Relaxed structures: TiPd3

A uniaxial stress strained TiPd3 along [111]. Positive strain is tensile. The atoms and the rest of the lattice relaxed, so that the only stress is the imposed one.

TiPd3 (Pm-3m), relaxed in rSCAN (VASP):
{"group": "Pm-3m", "cell": {"a": 3.894}, "sites": [["Pd", "3c", 0, 0.5, 0.5], ["Ti", "1a", 0, 0, 0]]}

TiPd3 (Pm-3m), relaxed in rMS-RPBEl (VASP):
{"group": "Pm-3m", "cell": {"a": 3.893}, "sites": [["Pd", "3c", 0, 0.5, 0.5], ["Ti", "1a", 0, 0, 0]]}

TiPd3 (Pm-3m), -1.2% uniaxial strain along [111], relaxed in r2SCAN (VASP):
{"group": "R-3m", "cell": {"a": 5.53, "c": 6.67}, "sites": [["Pd", "9e", 0, 0.5, 0], ["Ti", "3a", 0, 0, 0]]}

TiPd3 (Pm-3m), -1.2% uniaxial strain along [111], relaxed in PBEsol (VASP):
{"group": "R-3m", "cell": {"a": 5.484, "c": 6.616}, "sites": [["Pd", "9e", 0, 0.5, 0], ["Ti", "3a", 0, 0, 0]]}

TiPd3 (Pm-3m), -1.2% uniaxial strain along [111], relaxed in rSCAN (VASP):
{"group": "R-3m", "cell": {"a": 5.524, "c": 6.663}, "sites": [["Pd", "9e", 0, 0.5, 0], ["Ti", "3a", 0, 0, 0]]}

TiPd3 (Pm-3m), -1.2% uniaxial strain along [111], relaxed in rMS-RPBEl (VASP):
{"group": "R-3m", "cell": {"a": 5.522, "c": 6.661}, "sites": [["Pd", "9e", 0, 0.5, 0], ["Ti", "3a", 0, 0, 0]]}

TiPd3 (Pm-3m), -1.2% uniaxial strain along [111], relaxed in HSE06 (VASP):
{"group": "R-3m", "cell": {"a": 5.514, "c": 6.651}, "sites": [["Pd", "9e", 0, 0.5, 0], ["Ti", "3a", 0, 0, 0]]}

TiPd3 (Pm-3m), -1.2% uniaxial strain along [111], relaxed in LDA (SIESTA):
{"group": "R-3m", "cell": {"a": 5.439, "c": 6.56}, "sites": [["Pd", "9e", 0, 0.5, 0], ["Ti", "3a", 0, 0, 0]]}

TiPd3 (Pm-3m), -2.4% uniaxial strain along [111], relaxed in r2SCAN (VASP):
{"group": "R-3m", "cell": {"a": 5.549, "c": 6.589}, "sites": [["Pd", "9e", 0, 0.5, 0], ["Ti", "3a", 0, 0, 0]]}

TiPd3 (Pm-3m), -2.4% uniaxial strain along [111], relaxed in PBEsol (VASP):
{"group": "R-3m", "cell": {"a": 5.502, "c": 6.535}, "sites": [["Pd", "9e", 0, 0.5, 0], ["Ti", "3a", 0, 0, 0]]}

TiPd3 (Pm-3m), -2.4% uniaxial strain along [111], relaxed in rSCAN (VASP):
{"group": "R-3m", "cell": {"a": 5.542, "c": 6.582}, "sites": [["Pd", "9e", 0, 0.5, 0], ["Ti", "3a", 0, 0, 0]]}

TiPd3 (Pm-3m), -2.4% uniaxial strain along [111], relaxed in rMS-RPBEl (VASP):
{"group": "R-3m", "cell": {"a": 5.54, "c": 6.581}, "sites": [["Pd", "9e", 0, 0.5, 0], ["Ti", "3a", 0, 0, 0]]}

TiPd3 (Pm-3m), -2.4% uniaxial strain along [111], relaxed in HSE06 (VASP):
{"group": "R-3m", "cell": {"a": 5.532, "c": 6.57}, "sites": [["Pd", "9e", 0, 0.5, 0], ["Ti", "3a", 0, 0, 0]]}

TiPd3 (Pm-3m), -2.4% uniaxial strain along [111], relaxed in LDA (SIESTA):
{"group": "R-3m", "cell": {"a": 5.458, "c": 6.48}, "sites": [["Pd", "9e", 0, 0.5, 0], ["Ti", "3a", 0, 0, 0]]}

TiPd3 (Pm-3m), -3.6% uniaxial strain along [111], relaxed in r2SCAN (VASP):
{"group": "R-3m", "cell": {"a": 5.57, "c": 6.508}, "sites": [["Pd", "9e", 0, 0.5, 0], ["Ti", "3a", 0, 0, 0]]}

TiPd3 (Pm-3m), -3.6% uniaxial strain along [111], relaxed in PBEsol (VASP):
{"group": "R-3m", "cell": {"a": 5.523, "c": 6.455}, "sites": [["Pd", "9e", 0, 0.5, 0], ["Ti", "3a", 0, 0, 0]]}

TiPd3 (Pm-3m), -3.6% uniaxial strain along [111], relaxed in rSCAN (VASP):
{"group": "R-3m", "cell": {"a": 5.564, "c": 6.501}, "sites": [["Pd", "9e", 0, 0.5, 0], ["Ti", "3a", 0, 0, 0]]}

TiPd3 (Pm-3m), -3.6% uniaxial strain along [111], relaxed in rMS-RPBEl (VASP):
{"group": "R-3m", "cell": {"a": 5.559, "c": 6.5}, "sites": [["Pd", "9e", 0, 0.5, 0], ["Ti", "3a", 0, 0, 0]]}

TiPd3 (Pm-3m), -3.6% uniaxial strain along [111], relaxed in HSE06 (VASP):
{"group": "R-3m", "cell": {"a": 5.552, "c": 6.49}, "sites": [["Pd", "9e", 0, 0.5, 0], ["Ti", "3a", 0, 0, 0]]}

TiPd3 (Pm-3m), -3.6% uniaxial strain along [111], relaxed in LDA (SIESTA):
{"group": "R-3m", "cell": {"a": 5.478, "c": 6.4}, "sites": [["Pd", "9e", 0, 0.5, 0], ["Ti", "3a", 0, 0, 0]]}

TiPd3 (Pm-3m), -3.6% uniaxial strain along [111], other dimensions held, relaxed in r2SCAN (VASP):
{"group": "R-3m", "cell": {"a": 5.512, "c": 6.508}, "sites": [["Pd", "9e", 0, 0.5, 0], ["Ti", "3a", 0, 0, 0]]}

TiPd3 (Pm-3m), -3.6% uniaxial strain along [111], other dimensions held, relaxed in PBEsol (VASP):
{"group": "R-3m", "cell": {"a": 5.467, "c": 6.455}, "sites": [["Pd", "9e", 0, 0.5, 0], ["Ti", "3a", 0, 0, 0]]}

TiPd3 (Pm-3m), -3.6% uniaxial strain along [111], other dimensions held, relaxed in rSCAN (VASP):
{"group": "R-3m", "cell": {"a": 5.507, "c": 6.501}, "sites": [["Pd", "9e", 0, 0.5, 0], ["Ti", "3a", 0, 0, 0]]}

TiPd3 (Pm-3m), -3.6% uniaxial strain along [111], other dimensions held, relaxed in rMS-RPBEl (VASP):
{"group": "R-3m", "cell": {"a": 5.505, "c": 6.5}, "sites": [["Pd", "9e", 0, 0.5, 0], ["Ti", "3a", 0, 0, 0]]}

TiPd3 (Pm-3m), -3.6% uniaxial strain along [111], other dimensions held, relaxed in HSE06 (VASP):
{"group": "R-3m", "cell": {"a": 5.497, "c": 6.49}, "sites": [["Pd", "9e", 0, 0.5, 0], ["Ti", "3a", 0, 0, 0]]}

TiPd3 (Pm-3m), -3.6% uniaxial strain along [111], other dimensions held, relaxed in LDA (SIESTA):
{"group": "R-3m", "cell": {"a": 5.421, "c": 6.4}, "sites": [["Pd", "9e", 0, 0.5, 0], ["Ti", "3a", 0, 0, 0]]}
